Relaxed structures: TaNbAsP

Films of TaNbAsP were cut with (010) or (100) faces. Each has the bulk's composition, and bare surfaces. Indices refer to the conventional cell of the ordered crystal (Imm2). The in-plane lattice was held at the bulk's, and all atoms relaxed.

The (100) surface of TaNbAsP (Imm2), 11.8 Å film, relaxed in PBEsol (Quantum ESPRESSO):
28
Lattice="3.3877 0 0 0 11.4644 0 0 0 23.0807" pbc="T T F"
As 1.694 4.672 6.348
Ta 1.694 0.427 6.539
Nb 0 2.707 6.642
P 0 7.61 6.559
As 0 10.566 8.048
Ta 0 5.745 8.076
Nb 1.694 8.509 8.171
P 1.694 1.981 8.307
Ta 1.694 0.016 9.835
As 1.694 4.797 9.834
P 0 7.599 9.839
Nb 0 2.827 9.921
P 1.694 1.864 11.54
Ta 0 5.762 11.54
Nb 1.694 8.497 11.54
As 0 10.475 11.54
Ta 1.694 0.016 13.246
Nb 0 2.827 13.16
As 1.694 4.797 13.247
P 0 7.599 13.242
P 1.694 1.981 14.774
Nb 1.694 8.509 14.91
Ta 0 5.745 15.005
As 0 10.566 15.032
Nb 0 2.707 16.439
Ta 1.694 0.427 16.542
P 0 7.61 16.522
As 1.694 4.672 16.733
